Relaxed structures: W4SeS7

Biaxial strain was applied to W4SeS7 in the (100) plane. Positive strain is tensile. Indices refer to the conventional cell of the ordered crystal (Cm). On the hexagonal axes of the simpler crystal in which S and Se aren't told apart, (100) is of the type {0001}. The atoms and the rest of the lattice relaxed, so that the only stress is the imposed one.

W4SeS7 (Cm), -1.2% biaxial strain in the (100) plane, relaxed in PBE+D3(BJ) (GPAW):
{"group": "Cm", "cell": {"a": 25.145, "b": 3.13, "c": 5.419, "beta": 102.43}, "sites": [["S", "2a", 0.0613, 0.5, 0.2288], ["S", "2a", 0.0614, 0, 0.7276], ["S", "2a", 0.1903, 0, 0.8572], ["S", "2a", 0.1904, 0.5, 0.3571], ["S", "2a", 0.3082, 0.5, 0.141], ["S", "2a", 0.3091, 0, 0.6427], ["S", "2a", 0.4375, 0.5, 0.2706], ["Se", "2a", 0.4443, 0, 0.7774], ["W", "2a", 0.1258, 0.5, 0.9594], ["W", "2a", 0.1259, 0, 0.4591], ["W", "2a", 0.3729, 0.5, 0.5374], ["W", "2a", 0.373, 0, 0.0415]]}

W4SeS7 (Cm), -2.4% biaxial strain in the (100) plane, relaxed in PBE+D3(BJ) (GPAW):
{"group": "Cm", "cell": {"a": 25.233, "b": 3.092, "c": 5.353, "beta": 102.24}, "sites": [["S", "2a", 0.061, 0.5, 0.8934], ["S", "2a", 0.0611, 0, 0.395], ["S", "2a", 0.1906, 0, 0.5237], ["S", "2a", 0.1907, 0.5, 0.024], ["S", "2a", 0.3079, 0.5, 0.4752], ["S", "2a", 0.3087, 0, 0.9753], ["S", "2a", 0.4378, 0.5, 0.6045], ["Se", "2a", 0.4446, 0, 0.1114], ["W", "2a", 0.1258, 0.5, 0.2921], ["W", "2a", 0.1259, 0, 0.7926], ["W", "2a", 0.3729, 0.5, 0.2081], ["W", "2a", 0.373, 0, 0.7048]]}

W4SeS7 (Cm), -3.6% biaxial strain in the (100) plane, relaxed in PBE+D3(BJ) (GPAW):
{"group": "Cm", "cell": {"a": 25.322, "b": 3.054, "c": 5.287, "beta": 102.03}, "sites": [["S", "2a", 0.0606, 0.5, 0.8932], ["S", "2a", 0.0608, 0, 0.3948], ["S", "2a", 0.1909, 0, 0.5239], ["S", "2a", 0.191, 0.5, 0.0242], ["S", "2a", 0.3077, 0.5, 0.475], ["S", "2a", 0.3083, 0, 0.9751], ["S", "2a", 0.438, 0.5, 0.6046], ["Se", "2a", 0.445, 0, 0.1117], ["W", "2a", 0.1258, 0.5, 0.2921], ["W", "2a", 0.1259, 0, 0.7926], ["W", "2a", 0.3729, 0.5, 0.2078], ["W", "2a", 0.373, 0, 0.7051]]}

W4SeS7 (Cm), -3.6% biaxial strain in the (100) plane, other dimensions held, relaxed in PBE+D3(BJ) (GPAW):
{"group": "Cm", "cell": {"a": 25.017, "b": 3.054, "c": 5.287, "beta": 102.19}, "sites": [["S", "2a", 0.0599, 0.5, 0.2277], ["S", "2a", 0.0601, 0, 0.7261], ["S", "2a", 0.1917, 0, 0.8586], ["S", "2a", 0.1918, 0.5, 0.3584], ["S", "2a", 0.3069, 0.5, 0.1398], ["S", "2a", 0.3076, 0, 0.6411], ["S", "2a", 0.4388, 0.5, 0.2721], ["Se", "2a", 0.4457, 0, 0.7788], ["W", "2a", 0.1258, 0.5, 0.9595], ["W", "2a", 0.1259, 0, 0.4591], ["W", "2a", 0.3729, 0.5, 0.538], ["W", "2a", 0.373, 0, 0.0409]]}
